Relaxed structures: NbSi4C5

In NbSi4C5, one C atom in 25 (next to 4 Si) was replaced by B, N or P. All runs used one cell of 50 atoms, in which the atoms and the lattice relaxed.

NbSi4C5 (Cm), relaxed in PBEsol:
{"group": "Cm", "cell": {"a": 5.415, "b": 15.987, "c": 3.103, "beta": 124.97}, "sites": [["C", "2a", 0.4483, 0.5, 0.9485], ["C", "4b", 0.0047, 0.2, 0.0047], ["C", "4b", 0.0106, 0.3878, 0.0106], ["Nb", "2a", 0.2759, 0, 0.7755], ["Si", "4b", 0.2476, 0.3955, 0.7476], ["Si", "4b", 0.25, 0.204, 0.75]]}

B substituting for C (next to 4 Si) in NbSi4C5 (Cm), 1 in 25, relaxed in PBEsol:
50
Lattice="-6.2435 -0.0028 4.4584 3.1201 -0.0061 8.9145 4.6815 7.9882 2.2227" pbc="T T T"
C 1.547 1.783 2.266
C 1.584 4.79 2.265
Si 0.011 1.661 3.341
Si 3.131 4.736 3.343
Si 0.026 4.731 3.367
Nb 3.08 7.98 3.392
C -3.092 0.004 4.278
C -3.138 3.186 4.493
C 0.013 3.176 4.498
C 3.121 3.207 4.481
C 3.126 6.22 4.5
C 0.032 6.204 4.554
Nb -4.679 0.01 5.63
Nb -1.493 -0.001 5.63
Si 1.564 3.239 5.578
Si -1.564 3.251 5.558
Si -1.559 6.291 5.558
Si 1.582 6.301 5.583
Si 4.692 6.311 5.558
C 4.73 7.974 6.465
C -1.579 1.773 6.708
C 1.559 1.769 6.749
C -1.558 4.776 6.709
C 1.559 4.775 6.716
C 4.653 4.784 6.703
Si -3.131 1.697 7.778
Si -0.029 1.656 7.778
Si 3.133 1.667 7.778
Si -0.003 4.716 7.792
Si 3.115 4.721 7.795
Nb 6.306 7.96 7.951
C -3.141 0.064 8.65
C -0.054 0.004 8.715
C -0.016 3.171 8.914
C 3.134 3.177 8.916
C -0.033 6.23 8.901
C 3.137 6.227 8.918
Si -1.557 3.247 10.026
Si 1.559 3.23 10
Si 4.672 3.255 10.031
Si 4.654 6.311 10.041
Si 1.549 6.392 9.98
C 1.567 1.732 11.183
C -1.541 1.759 11.183
B 1.558 4.816 11.153
Si 0.011 1.675 12.25
Si -0.032 4.73 12.272
Nb 3.027 7.957 12.376
C -0.03 6.192 13.471
C 1.554 7.978 15.396

N substituting for C (next to 4 Si) in NbSi4C5 (Cm), 1 in 25, relaxed in PBEsol:
50
Lattice="-6.1762 0.0009 4.4326 3.0872 0.0016 8.8639 4.6317 8.0041 2.2171" pbc="T T T"
Nb -1.532 0.005 1.251
C 1.548 1.805 2.266
Si -0.002 1.673 3.31
Si 0.009 4.734 3.332
Si 3.083 4.734 3.326
C -0.02 0.006 4.187
C -3.078 3.205 4.446
C -0.011 3.208 4.443
C 3.087 3.198 4.45
C -0.02 6.197 4.454
C 3.086 6.194 4.478
Si 1.543 3.275 5.538
Si -1.544 6.344 5.536
Si 1.537 6.335 5.515
Si 4.625 6.338 5.531
Si -1.544 3.269 5.552
Nb -1.578 0.003 5.678
Nb 1.507 0.012 5.65
C 1.533 8.001 6.386
C -1.539 1.807 6.707
C 1.543 1.811 6.688
C -1.548 4.807 6.668
C 1.543 4.809 6.664
Si -3.086 1.657 7.753
Si 0.01 1.671 7.75
Si 3.081 1.665 7.75
Si -0.001 4.741 7.759
Si 3.089 4.74 7.758
Nb 0.018 8.002 7.897
C 0.004 3.214 8.896
C 3.081 3.213 8.894
C 0.005 6.181 8.938
C 3.083 6.182 8.93
Si 4.642 6.336 9.948
Si 1.546 6.36 9.936
Si -1.55 3.269 9.975
Si 1.542 3.255 9.967
Si 4.634 3.266 9.972
Nb -1.501 0.013 10.094
C 4.656 7.997 10.831
C 1.549 7.976 10.875
C -1.554 1.815 11.132
C 1.54 1.837 11.133
C -1.528 4.805 11.101
N 1.543 4.79 11.111
C 4.615 4.804 11.091
Si -0.007 1.669 12.174
Si -0.009 4.734 12.201
C 0.017 6.2 13.32
C 1.547 8.005 15.277

P substituting for C (next to 4 Si) in NbSi4C5 (Cm), 1 in 25, relaxed in PBEsol:
50
Lattice="-6.2429 -0.0104 4.4906 3.1198 -0.0195 8.979 4.6821 8.028 2.2265" pbc="T T T"
C 1.551 1.797 2.297
C 1.603 4.814 2.279
Si 0.015 1.646 3.362
Si 3.155 4.753 3.376
Si 0.196 4.732 3.521
Nb 3.074 7.995 3.463
C -3.108 0.013 4.268
C -3.148 3.174 4.54
C 0.021 3.164 4.544
C 3.124 3.22 4.51
C 3.126 6.22 4.544
C 0.027 6.22 4.598
Si 1.58 3.24 5.634
Si -1.563 3.264 5.611
Si -1.568 6.322 5.6
Si 1.582 6.346 5.625
Si 4.688 6.35 5.592
Nb -4.7 0.02 5.669
Nb -1.532 0.01 5.67
C 4.73 8.008 6.493
C -1.579 1.789 6.749
C 4.636 4.794 6.741
C 1.563 1.769 6.786
C -1.553 4.793 6.753
C 1.555 4.794 6.759
Si -0.029 1.624 7.807
Si 3.134 1.624 7.812
Si -3.121 1.701 7.829
Si -0.001 4.731 7.84
Si 3.094 4.729 7.846
Nb 6.312 7.997 7.973
C -3.107 0.079 8.735
C -0.032 -0.005 8.75
C -0.029 3.162 8.952
C 3.146 3.161 8.961
C -0.046 6.243 8.951
C 3.163 6.233 8.964
Si 1.56 6.646 9.836
Si 1.557 3.059 9.952
Si -1.564 3.238 10.093
Si 4.663 3.238 10.128
Si 4.66 6.355 10.114
P 1.556 4.87 11.201
C 1.568 1.743 11.275
C -1.548 1.769 11.257
Si -0.004 1.651 12.32
Si -0.208 4.717 12.486
Nb 3.091 7.986 12.469
C -0.034 6.2 13.566
C 1.525 7.985 15.459
